La2CoNiTe6 (R-3)

La2CoNiTe6 was derived from La2CoNiS6 (R-3; itself made from LaNiO3 by substitution) by replacing S by Te.

We optimised the atoms and lattice with plane-wave PBE in VASP, keeping the symmetry. For comparison we relaxed it with the machine-learned potential MACE-MPA-0.

Computing times, on virtual CPUs of a shared server
Method | k-points | One run
PBE (VASP) | 6×6×6 | 2.3 min on 4 CPUs
MACE-MPA-0 | n/a | under 1 s on 1 CPU
One run is the wall time to compute the 10-atom cell from scratch, at fixed geometry with those k-points, plus any analysis of its bands, orbitals and charges, which differs between methods.

The density of states is a broadened average over interpolated bands, and can be 20% or more from the value at the Fermi level itself. The properties listed below are for a state with no moment on Co or Ni.

Formation energy (eV/atom): PBE gives −0.763, MACE-MPA-0 gives −0.790
Volume per atom (Å³): PBE gives 26.36, MACE-MPA-0 gives 26.46
Bulk modulus (GPa): MACE-MPA-0 gives 63
Density of states at E_F (states/eV per atom): PBE gives 0.61

It has no band gap in PBE, and the states at the Fermi level are mainly Co d, Te p and Ni d. PBE in the program GPAW has no result, as it didn't converge within the allowed steps.

At 0 K, MACE-MPA-0 finds no imaginary vibration in a supercell of 80 atoms.

The crystal is trigonal (R-3). Its primitive cell in extended XYZ format, in Å:
10
Lattice="3.9691 2.2915 4.8301 -3.9691 2.2915 4.8301 0 -4.5831 4.8301" pbc="T T T"
Te 2.381 -0.532 8.447
Te -1.651 -1.796 8.447
Te -0.73 2.328 8.447
Te -2.381 0.532 6.043
Te 0.73 -2.328 6.043
Te 1.651 1.796 6.043
Co 0 0 0
Ni 0 0 7.245
La 0 0 3.642
La 0 0 10.848